Computed properties of Hf8Co4Cu3Rh (I4/mmm)

This crystal was built from Hf2MnRh (P4/mmm) by replacing Mn by Co, then replacing 75% of the Rh by Cu in an ordered pattern.

VASP relaxed the cell in r2SCAN, with PBE PAW potentials (Co, Cu, Rh_pv, Hf_pv), a 500 eV cutoff, Gaussian smearing of 0.1 eV. A copy was also relaxed with PBEsol (Quantum ESPRESSO) and the machine-learned potential PET-OMat-S.

Computing times, on virtual CPUs of a shared Intel Xeon server
Method | k-points | One run
r2SCAN (VASP) | 5×5×5 | not given
r2SCAN (GPAW) | 5×5×5 | 46 min on 8 CPUs
PBEsol (Quantum ESPRESSO) | 5×5×5 | not given
PET-OMat-S | n/a | under 1 s on 1 CPU
One run is the wall time to compute the 16-atom cell from scratch, at fixed geometry with those k-points, plus any analysis of its bands, orbitals and charges, which differs between methods.

r2SCAN tends to overstate a metal's moments. The density of states is a broadened average over interpolated bands, and can be 20% or more from the value at the Fermi level itself. The spins were started parallel, and another order may lie lower.

Formation energy (eV/atom): r2SCAN gives −0.374, PBEsol gives −0.342, PET-OMat-S gives −0.345
Spin moment per atom (μB): r2SCAN gives 0.23, PBEsol gives 0.05
Volume per atom (Å³): r2SCAN gives 16.30, PBEsol gives 15.72, PET-OMat-S gives 16.36
Bulk modulus (GPa): PET-OMat-S gives 142
Density of states within 0.4 eV of E_F (states/eV per atom): r2SCAN gives 0.67, PBEsol gives 0.89

It has no band gap in r2SCAN.

At 0 K, PET-OMat-S finds a vibration that is very soft or unstable. Its r2SCAN energy of mixing from Hf2CoRh and Hf2CoCu in the P4/mmm structure is −25 meV/atom.

{"space_group": "I4/mmm (No. 139)", "abc_angstrom": [6.388, 6.388, 12.784], "angles": [90, 90, 90], "sites": [["Co", "4e", 0, 0, 0.2496], ["Co", "4d", 0, 0.5, 0.25], ["Cu", "2b", 0, 0, 0.5], ["Cu", "4c", 0, 0.5, 0], ["Rh", "2a", 0, 0, 0], ["Hf", "16m", 0.2514, 0.2514, 0.1278]]}